Crystal record: Ca2NiP (Amm2)

The starting structure is a calculated one from the Alexandria database (agm003173806).

r2SCAN: meta-GGA DFT (our DFT code), gave the structure
PBEsol: plane-wave DFT (our DFT code), relaxed for itself

Computing times, on virtual CPUs of a shared AMD EPYC server
Method | k-points | One run
r2SCAN (our DFT code) | 9×9×9 | 72 s on 1 CPU
PBEsol (our DFT code) | 9×9×9 | 39 s on 1 CPU
LAK (VASP) | 9×9×9 | not given
mBEEF (VASP) | 9×9×9 | not given
HSE06 (our DFT code) | 7×7×7 | 1.7 min on 2 CPUs
HSE12s (our DFT code) | 7×7×7 | 90 s on 2 CPUs
PBEsol+DMFT (w2dynamics) | 8×8×8 | not given
One run is the wall time to compute the 4-atom cell from scratch, at fixed geometry with those k-points, plus any analysis of its bands, orbitals and charges, which differs between methods. DMFT's k-points and times are for primitive cells, which can have fewer atoms, and one run covers its bands and all the iterations of its loop.

The properties listed below are for a state with no moment on Ni. The formation energy's elemental references include orthorhombic P. The plasma energy is the unscreened one, from the bands' slopes on the Fermi surface, which was sampled on a fine grid of its own, and not on the k-mesh. It is not the plasmon's energy, which is shifted by transitions between bands. Among metals that have been measured, Drude fits to optical data mostly come within 10% of such values for simple and noble metals. They are up to about 40% lower for transition metals and their compounds, and lower still for strongly correlated ones. The mean over directions is a root mean square. The resistivity is only the part that phonons cause in a perfect, ordered crystal, by the Boltzmann equation with harmonic phonons and no thermal expansion. In tests, half of 74 compounds measured 1.1 to 2 times r2SCAN's value, or 1.2 to 2.1 times PBEsol's, in part from their defects. A quarter measured more, carbides often several times as much, and a few about a third less than was computed. The mean over directions is the inverse of the mean conductivity, and is near a polycrystal's value.

Property | Method and value
Formation energy (eV/atom) | r2SCAN gives −0.758, PBEsol gives −0.715
Volume per atom (Å³) | r2SCAN gives 21.64, PBEsol gives 21.05
Resistivity from phonons at 300 K (mean over directions), in μΩ cm | r2SCAN gives 76.8, PBEsol gives 75.1
Drude plasma energy (mean over directions), in eV | r2SCAN gives 2.63, PBEsol gives 2.70

It has no band gap in r2SCAN. It has none in HSE06 or HSE12s either. Dynamical mean-field theory (PBEsol+DMFT in w2dynamics; U = 8.5 eV and J = 0.93 eV on Ni d; a static U of 2 eV on P p) describes the paramagnet at 600 K. Such results depend on U and J, and some true Mott insulators stay metals. The paramagnet is a Fermi liquid. It has a mass enhancement of 1.1 and no large unscreened d moment.

At 0 K, r2SCAN finds no imaginary vibration in a supercell of 108 atoms.

The crystal is orthorhombic (Amm2). Its primitive cell in fractional coordinates:
a, b, c = 4.102, 5.346, 5.346 Å; α, β, γ = 47.6°, 90°, 90°
P 0.5 0.4047 0.4047
Ca 0 0.0006 0.0006
Ca 0.5 0.7117 0.7117
Ni 0 0.3154 0.3154